Relaxed structures: GeSiO4

In GeSiO4, every Ge atom was replaced by C, Ti, Zr or Sn. Each began in the structure of GeSiO4, and the atoms and the lattice relaxed within its symmetry.

SnSiO4 (C2221), held on the lattice of GeSiO4, relaxed in PBE:
{"group": "C222_1", "cell": {"a": 7.179, "b": 7.186, "c": 7.119}, "sites": [["O", "8c", 0.0082, 0.2101, 0.9433], ["O", "8c", 0.1876, 0.4628, 0.7321], ["Si", "4b", 0, 0.3341, 0.75], ["Sn", "4a", 0.1724, 0, 0]]}
